Relaxed structures: NbRuP

Films of NbRuP with (010) faces were cut to different thicknesses. Each has the bulk's composition, and bare surfaces. The in-plane lattice was held at the bulk's, and all atoms relaxed.

NbRuP (Pnma), relaxed in r2SCAN:
{"group": "Pnma", "cell": {"a": 6.344, "b": 3.718, "c": 7.167}, "sites": [["Nb", "4c", 0.024, 0.25, 0.8279], ["P", "4c", 0.2299, 0.75, 0.6242], ["Ru", "4c", 0.1448, 0.25, 0.4375]]}

NbRuP (Pnma), relaxed in PBEsol:
{"group": "Pnma", "cell": {"a": 6.296, "b": 3.704, "c": 7.138}, "sites": [["Nb", "4c", 0.0245, 0.25, 0.8274], ["P", "4c", 0.2309, 0.75, 0.6244], ["Ru", "4c", 0.145, 0.25, 0.4382]]}

The (010) surface of NbRuP (Pnma), 3.7 Å film, relaxed in r2SCAN:
12
Lattice="7.1662 0 0 0 6.3432 0 0 0 14.8515" pbc="T T F"
P 4.45 1.495 6.21
P 6.299 4.666 6.21
Ru 6.772 2.182 6.657
Ru 3.977 5.354 6.657
Nb 2.328 2.921 6.887
Nb 1.255 6.093 6.887
Nb 5.911 0.25 7.964
Nb 4.838 3.422 7.964
Ru 3.189 0.99 8.194
Ru 0.394 4.161 8.194
P 0.867 1.677 8.642
P 2.716 4.848 8.642

The (010) surface of NbRuP (Pnma), 3.7 Å film, relaxed in PBEsol:
12
Lattice="7.1381 0 0 0 6.2954 0 0 0 14.8515" pbc="T T F"
P 4.446 1.479 6.221
P 6.262 4.627 6.221
Ru 6.747 2.168 6.658
Ru 3.961 5.316 6.658
Nb 2.321 2.905 6.879
Nb 1.248 6.053 6.879
Nb 5.89 0.243 7.972
Nb 4.817 3.39 7.972
Ru 3.177 0.979 8.193
Ru 0.392 4.127 8.193
P 0.876 1.669 8.63
P 2.693 4.816 8.63

The (010) surface of NbRuP (Pnma), 5.6 Å film, relaxed in r2SCAN:
18
Lattice="7.1662 0 0 0 6.3432 0 0 0 16.703" pbc="T T F"
P 4.539 1.482 6.431
P 6.21 4.654 6.431
Ru 6.833 2.234 6.503
Ru 3.917 5.406 6.503
Nb 2.528 3.015 6.712
Nb 1.055 6.186 6.712
Nb 5.784 0.095 8.352
Ru 3.049 0.932 8.352
P 0.79 1.758 8.352
Nb 4.965 3.266 8.352
Ru 0.534 4.104 8.352
P 2.793 4.93 8.352
Nb 2.528 3.015 9.991
Nb 1.055 6.186 9.991
Ru 6.833 2.234 10.2
Ru 3.917 5.406 10.2
P 4.539 1.482 10.272
P 6.21 4.654 10.272

The (010) surface of NbRuP (Pnma), 5.6 Å film, relaxed in PBEsol:
18
Lattice="7.1381 0 0 0 6.2954 0 0 0 16.703" pbc="T T F"
P 4.525 1.477 6.438
P 6.182 4.625 6.438
Ru 6.794 2.239 6.509
Ru 3.913 5.387 6.509
Nb 2.474 2.971 6.718
Nb 1.095 6.119 6.718
Nb 5.766 0.11 8.352
Ru 3.049 0.927 8.352
P 0.781 1.713 8.352
Nb 4.941 3.257 8.352
Ru 0.52 4.075 8.352
P 2.788 4.861 8.352
Nb 2.474 2.971 9.985
Nb 1.095 6.119 9.985
Ru 6.794 2.239 10.194
Ru 3.913 5.387 10.194
P 4.525 1.477 10.265
P 6.182 4.625 10.265

The (010) surface of NbRuP (Pnma), 7.4 Å film, relaxed in r2SCAN:
24
Lattice="7.1662 0 0 0 6.3432 0 0 0 18.5545" pbc="T T F"
P 4.553 1.459 6.418
P 6.196 4.631 6.418
Ru 6.838 2.261 6.521
Ru 3.911 5.432 6.521
Nb 2.481 2.985 6.712
Nb 1.102 6.156 6.712
Nb 5.903 0.149 8.277
Ru 3.078 0.915 8.327
Nb 4.847 3.321 8.277
Ru 0.505 4.087 8.327
P 0.844 1.721 8.395
P 2.739 4.892 8.395
P 4.427 1.451 10.16
Ru 6.662 2.257 10.228
P 6.322 4.622 10.16
Ru 4.088 5.428 10.228
Nb 2.32 3.023 10.277
Nb 1.263 6.194 10.277
Nb 6.065 0.187 11.843
Nb 4.685 3.359 11.843
Ru 3.255 0.911 12.033
Ru 0.328 4.083 12.033
P 0.97 1.712 12.137
P 2.613 4.884 12.137

The (010) surface of NbRuP (Pnma), 7.4 Å film, relaxed in PBEsol:
24
Lattice="7.1381 0 0 0 6.2954 0 0 0 18.5545" pbc="T T F"
P 4.538 1.458 6.431
P 6.17 4.605 6.431
Ru 6.802 2.262 6.527
Ru 3.905 5.41 6.527
Nb 2.43 2.947 6.724
Nb 1.139 6.095 6.724
Nb 5.874 0.154 8.289
Ru 3.077 0.907 8.328
Nb 4.833 3.302 8.289
Ru 0.492 4.054 8.328
P 0.837 1.69 8.395
P 2.732 4.837 8.395
P 4.406 1.458 10.16
Ru 6.646 2.241 10.226
P 6.301 4.606 10.16
Ru 4.061 5.389 10.226
Nb 2.305 2.994 10.265
Nb 1.264 6.141 10.265
Nb 5.999 0.201 11.83
Nb 4.708 3.348 11.83
Ru 3.233 0.885 12.028
Ru 0.336 4.033 12.028
P 0.969 1.69 12.123
P 2.601 4.838 12.123
